Relaxed structures: Ga4InN5

Biaxial strain was applied to Ga4InN5 in the (0001) plane. Positive strain is tensile. Indices refer to the conventional cell of the ordered crystal (R-3m). On the cubic axes of the simpler crystal in which Ga and In aren't told apart, (0001) is of the type {111}. The atoms and the rest of the lattice relaxed, so that the only stress is the imposed one.

Ga4InN5 (R-3m), -1% biaxial strain in the (0001) plane, relaxed in PBEsol:
{"group": "R-3m", "cell": {"a": 3.014, "c": 37.583}, "sites": [["Ga", "6c", 0, 0, 0.199], ["Ga", "6c", 0, 0, 0.4031], ["In", "3a", 0, 0, 0], ["N", "3b", 0, 0, 0.5], ["N", "6c", 0, 0, 0.1021], ["N", "6c", 0, 0, 0.2949]]}

Ga4InN5 (R-3m), -0.5% biaxial strain in the (0001) plane, relaxed in PBEsol:
{"group": "R-3m", "cell": {"a": 3.029, "c": 37.509}, "sites": [["Ga", "6c", 0, 0, 0.199], ["Ga", "6c", 0, 0, 0.403], ["In", "3a", 0, 0, 0], ["N", "3b", 0, 0, 0.5], ["N", "6c", 0, 0, 0.1021], ["N", "6c", 0, 0, 0.2949]]}

Ga4InN5 (R-3m), +0.5% biaxial strain in the (0001) plane, relaxed in PBEsol:
{"group": "R-3m", "cell": {"a": 3.06, "c": 37.364}, "sites": [["Ga", "6c", 0, 0, 0.199], ["Ga", "6c", 0, 0, 0.403], ["In", "3a", 0, 0, 0], ["N", "3b", 0, 0, 0.5], ["N", "6c", 0, 0, 0.102], ["N", "6c", 0, 0, 0.295]]}

Ga4InN5 (R-3m), +1% biaxial strain in the (0001) plane, relaxed in PBEsol:
{"group": "R-3m", "cell": {"a": 3.075, "c": 37.293}, "sites": [["Ga", "6c", 0, 0, 0.199], ["Ga", "6c", 0, 0, 0.403], ["In", "3a", 0, 0, 0], ["N", "3b", 0, 0, 0.5], ["N", "6c", 0, 0, 0.102], ["N", "6c", 0, 0, 0.2951]]}

Ga4InN5 (R-3m), +1% biaxial strain in the (0001) plane, other dimensions held, relaxed in PBEsol:
{"group": "R-3m", "cell": {"a": 3.075, "c": 37.436}, "sites": [["Ga", "6c", 0, 0, 0.199], ["Ga", "6c", 0, 0, 0.403], ["In", "3a", 0, 0, 0], ["N", "3b", 0, 0, 0.5], ["N", "6c", 0, 0, 0.102], ["N", "6c", 0, 0, 0.2951]]}
